Relaxed structures: CdSe

In CdSe, one Se atom in 18 was replaced by As or Te. All runs used one cell of 36 atoms, in which the atoms and the lattice relaxed.

As substituting for Se in CdSe (P63mc), 1 in 18, spin-polarized, relaxed in PBE:
{"group": "R3m", "cell": {"a": 13.13, "c": 21.499}, "sites": [["As", "3a", 0, 0, 0.5976], ["Cd", "3a", 0, 0, 0.0559], ["Cd", "3a", 0, 0, 0.3888], ["Cd", "3a", 0, 0, 0.7189], ["Cd", "9b", 0.216, 0.108, 0.5554], ["Cd", "9b", 0.2218, 0.4437, 0.5567], ["Cd", "9b", 0.2222, 0.4443, 0.8884], ["Cd", "18c", 0.0017, 0.3338, 0.3886], ["Se", "3a", 0, 0, 0.2634], ["Se", "3a", 0, 0, 0.9309], ["Se", "9b", 0.2216, 0.1108, 0.7651], ["Se", "9b", 0.2218, 0.4437, 0.0964], ["Se", "9b", 0.2219, 0.4439, 0.7634], ["Se", "18c", 0.0004, 0.3344, 0.9303]]}

Te substituting for Se in CdSe (P63mc), 1 in 18, relaxed in PBE:
{"group": "R3m", "cell": {"a": 13.196, "c": 21.548}, "sites": [["Cd", "3a", 0, 0, 0.0551], ["Cd", "3a", 0, 0, 0.3891], ["Cd", "3a", 0, 0, 0.7293], ["Cd", "9b", 0.2175, 0.4351, 0.2196], ["Cd", "9b", 0.2217, 0.1109, 0.2219], ["Cd", "9b", 0.2217, 0.4435, 0.5567], ["Cd", "18c", 0.0004, 0.3328, 0.7219], ["Se", "3a", 0, 0, 0.2636], ["Se", "3a", 0, 0, 0.9302], ["Se", "9b", 0.2211, 0.4422, 0.432], ["Se", "9b", 0.2216, 0.4432, 0.0952], ["Se", "9b", 0.2221, 0.1111, 0.0967], ["Se", "18c", 0.0019, 0.3337, 0.9304], ["Te", "3a", 0, 0, 0.5979]]}
